Crystal record: SnZrMoS6 (P3m1)

The starting structure is that of SnS2 (P-3m1), with 1/3 of the Sn replaced by Zr and 1/3 of the Sn replaced by Mo in one ordered arrangement.

Structure relaxed by r2SCAN+rVV10 in our DFT code. Relaxed separately: rVV10 (our DFT code).

Computing times, on virtual CPUs of a shared Intel Xeon server
Method | k-points | One run
r2SCAN+rVV10 (our DFT code) | 10×10×2 | 82 s on 1 CPU
r2SCAN+rVV10 (VASP) | 10×10×2 | not given
rVV10 (our DFT code) | 10×10×2 | 79 s on 1 CPU
OFR2 (VASP) | 10×10×2 | not given
r2SCAN+rVV10 (VASP, second run) | 10×10×2 | not given
HSE06 (our DFT code) | 10×10×2 | 2.2 min on 4 CPUs
HSEsol+SOC (our DFT code) | 10×10×2 | 7.5 min on 16 CPUs
PBEsol+DMFT (w2dynamics) | 12×12×2 | not given
One run is the wall time to compute the 9-atom cell from scratch, at fixed geometry with those k-points, plus any analysis of its bands, orbitals and charges, which differs between methods. DMFT's k-points and times are for primitive cells, which can have fewer atoms, and one run covers its bands and all the iterations of its loop.

A machine-learned potential finds that this structure, once disturbed, distorts and gains at least 51 meV per atom. The formation energy's elemental references include the S8 molecule. The density of states is a broadened average over interpolated bands, and can be 20% or more from the value at the Fermi level itself.

Formation energy (eV/atom): r2SCAN+rVV10 gives −1.004, rVV10 gives −0.899
Volume per atom (Å³): r2SCAN+rVV10 gives 21.16, rVV10 gives 21.64
Density of states at E_F (states/eV per atom): r2SCAN+rVV10 gives 0.21, rVV10 gives 0.26

It has no band gap in r2SCAN+rVV10, and the states at the Fermi level are mainly Mo d. It has none in HSE06 or HSEsol+SOC either. Dynamical mean-field theory (PBEsol+DMFT in w2dynamics; U = 3.2 eV and J = 0.53 eV on Mo d; a static U of 3 eV on S p) describes the paramagnet at 600 K. Such results depend on U and J, and some true Mott insulators stay metals. The paramagnet is a Fermi liquid. It has a mass enhancement of 1.4 and no large unscreened d moment.

The crystal is trigonal (P3m1). Its primitive cell in fractional coordinates:
a, b, c = 3.541, 3.541, 17.539 Å; α, β, γ = 90°, 90°, 120°
S 0.3333 0.6667 0.0904
S 0.6667 0.3333 0.2546
S 0.3333 0.6667 0.4132
S 0.6667 0.3333 0.5759
S 0.3333 0.6667 0.7473
S 0.6667 0.3333 0.9186
Zr 0 0 0.6616
Mo 0 0 0.3339
Sn 0 0 0.0045